Relaxed structures: Mo7W

One point defect at a time was put into Mo7W: Mo vacancy (next to 8 Mo); Mo-on-W antisite. The perfect cell has 32 atoms. Its lattice was held, and the atoms relaxed.

A neutral Mo vacancy (next to 8 Mo) in Mo7W (Im-3m), 32-atom cell, relaxed in PBEsol (GPAW):
{"group": "I4/mmm", "cell": {"a": 8.858, "c": 12.527}, "sites": [["Mo", "2b", 0, 0, 0.5], ["Mo", "4d", 0, 0.5, 0.25], ["Mo", "8f", 0.25, 0.25, 0.25], ["Mo", "8h", 0.2475, 0.2475, 0], ["Mo", "16n", 0, 0.2486, 0.1243], ["Mo", "16n", 0, 0.2492, 0.3755], ["W", "4c", 0, 0.5, 0], ["W", "4e", 0, 0, 0.2477]]}

A neutral Mo-on-W antisite in Mo7W (Im-3m), 32-atom cell, relaxed in PBEsol (GPAW):
{"group": "Fm-3m", "cell": {"a": 12.527}, "sites": [["Mo", "4b", 0, 0, 0.5], ["Mo", "24d", 0, 0.25, 0.25], ["Mo", "24e", 0, 0, 0.25], ["Mo", "32f", 0.1248, 0.1248, 0.3752], ["Mo", "32f", 0.125, 0.125, 0.125], ["W", "4a", 0, 0, 0], ["W", "8c", 0.25, 0.25, 0.25]]}
